Li2PdCu9 (P-3m1)

This crystal was built from PdCu3 (Pm-3m) by replacing 66.7% of the Pd by Li in an ordered pattern.

PBEsol: plane-wave DFT, gave the structure
PET-OMat-S: machine-learned potential, relaxed for itself

Computing times, on virtual CPUs of a shared AMD EPYC server
Method | k-points | One run
PBEsol | 8×8×5 | 34 s on 1 CPU
r2SCAN | 8×8×5 | 32 s on 1 CPU
PET-OMat-S | n/a | under 1 s on 1 CPU
One run is the wall time to compute the 12-atom cell from scratch, at fixed geometry with those k-points, plus any analysis of its bands, orbitals and charges, which differs between methods.

The density of states is a broadened average over interpolated bands, and can be 20% or more from the value at the Fermi level itself.

The crystal is trigonal (P-3m1). Its primitive cell in extended XYZ format, in Å:
12
Lattice="3.6084 0 3.6084 0 3.6084 3.6084 -3.6046 -3.6046 3.6046" pbc="T T T"
Cu -0.003 1.784 1.825
Cu 0.004 1.826 5.391
Cu 0.003 -1.802 5.41
Cu 1.784 -0.003 1.825
Cu 1.826 0.004 5.391
Cu -1.802 0.003 5.41
Cu -1.802 -1.802 3.606
Cu 1.784 1.784 3.611
Cu 1.826 1.826 7.212
Li -3.593 -3.593 3.593
Li -0.011 -0.011 3.619
Pd 0.003 0.003 7.214

Formation energy (eV/atom): PBEsol gives −0.043, PET-OMat-S gives −0.069
Volume per atom (Å³): PBEsol gives 11.73, PET-OMat-S gives 12.24
Bulk modulus (GPa): PBEsol gives 131, PET-OMat-S gives 114
Density of states within 0.4 eV of E_F (states/eV per atom): PBEsol gives 0.32
Shear modulus (GPa): PBEsol gives 45, PET-OMat-S gives 39
Debye temperature from elasticity (K): PBEsol gives 347, PET-OMat-S gives 323

It has no band gap in PBEsol.

At 0 K, PBEsol finds no imaginary vibration at the zone centre. Its PBEsol energy of mixing from PdCu3 and LiCu3 in the Pm-3m structure is −6 meV/atom.